Monoclinic Hf5As5O2 from first principles

This crystal was derived from Hf5N5O2 (C2/m) by replacing N by As.

Method
The geometry is from PBE (420 eV cutoff) under symmetry constraints. Single-point runs followed with r2SCAN. Values from the machine-learned potential SevenNet-0 follow a separate relaxation.

Computing times, on virtual CPUs of a shared Intel Xeon (Granite Rapids) server
Method | k-points | One run
PBE | 9×9×3 | 3.5 min on 2 CPUs
r2SCAN | 9×9×3 | 3.2 min on 2 CPUs
SevenNet-0 | n/a | under 1 s on 1 CPU
One run is the wall time to compute the 12-atom cell from scratch, at fixed geometry with those k-points, plus any analysis of its bands, orbitals and charges, which differs between methods.

An atom moved by 0.8 Å as the cell relaxed, so its bonds may not be those that it was built with. The density of states is a broadened average over interpolated bands, and can be 20% or more from the value at the Fermi level itself.

Structure
data_Hf5As5O2
_symmetry_space_group_name_H-M 'C2/m'
_symmetry_Int_Tables_number 12
_cell_length_a 12.383
_cell_length_b 3.518
_cell_length_c 9.805
_cell_angle_alpha 90
_cell_angle_beta 100.52
_cell_angle_gamma 90
loop_
_atom_site_label
_atom_site_fract_x
_atom_site_fract_y
_atom_site_fract_z
As1 0 0.5 0.5
As2 0.6637 0 0.0971
As3 0.2227 0 0.6076
O1 0.0502 0 0.8037
Hf1 0.1046 0 0.3388
Hf2 0.3395 0 0.2083
Hf3 0 0 0

Properties
Method | Formation energy (eV/atom) | Volume per atom (Å³) | Bulk modulus (GPa) | Density of states within 0.4 eV of E_F (states/eV per atom)
PBE | −1.319 | 17.50 | n/a | 0.39
SevenNet-0 | −1.400 | 17.66 | 120 | n/a
r2SCAN | n/a | n/a | n/a | 0.33

It has no band gap in PBE, and the states at the Fermi level are mainly Hf d.

Stability
At 0 K, SevenNet-0 finds a vibration that is very soft or unstable.